Computed properties of Sc2Sn6N (Fm-3m)

This crystal was built from Sc2Zr6N (Fm-3m) by replacing Zr by Sn.

We optimised the atoms and lattice with plane-wave r2SCAN in VASP, keeping the symmetry. We then ran the hybrid HSE06 (VASP) on the result. For comparison we relaxed it with PBEsol (VASP) and the machine-learned potential MACE-MPA-0.

Computing times, on virtual CPUs of a shared Intel Xeon server
Method | k-points | One run
r2SCAN (VASP) | 6×6×6 | 3.4 min on 2 CPUs
PBEsol (VASP) | 6×6×6 | 3 min on 1 CPU
MS2 (VASP) | 6×6×6 | 3.7 min on 2 CPUs
rMS-RPBEl (VASP) | 6×6×6 | 1.7 min on 4 CPUs
HSE06 (VASP) | 6×6×6 | 20 min on 16 CPUs
MACE-MPA-0 | n/a | under 1 s on 1 CPU
One run is the wall time to compute the 9-atom cell from scratch, at fixed geometry with those k-points, plus any analysis of its bands, orbitals and charges, which differs between methods. HSE06 (VASP) takes its exact exchange from every second k-point along each axis.

A machine-learned potential finds that this structure, once disturbed, distorts and gains at least 236 meV per atom. HSE06 tends to make a metal's bands too wide and its moments too large, so a GGA is often nearer to measurement. The density of states is a broadened average over interpolated bands, and can be 20% or more from the value at the Fermi level itself.

data_Sc2Sn6N
_symmetry_space_group_name_H-M 'Fm-3m'
_symmetry_Int_Tables_number 225
_cell_length_a 9.367
_cell_length_b 9.367
_cell_length_c 9.367
_cell_angle_alpha 90
_cell_angle_beta 90
_cell_angle_gamma 90
loop_
_atom_site_label
_atom_site_fract_x
_atom_site_fract_y
_atom_site_fract_z
N1 0 0 0
Sc1 0.25 0.25 0.25
Sn1 0 0 0.2446

At 0 K, r2SCAN finds almost no stiffness against one strain. In r2SCAN it is unstable against its elements.

Property | r2SCAN | HSE06 | PBEsol | MACE-MPA-0
Formation energy (eV/atom) | 0.086 | n/a | −0.053 | 0.038
Volume per atom (Å³) | 22.83 | n/a | 22.08 | 24.02
Density of states at E_F (states/eV per atom) | 0.72 | 0.55 | 0.79 | n/a

It has no band gap in r2SCAN, and the states at the Fermi level are mainly Sn p and Sc d. It has none in HSE06 either.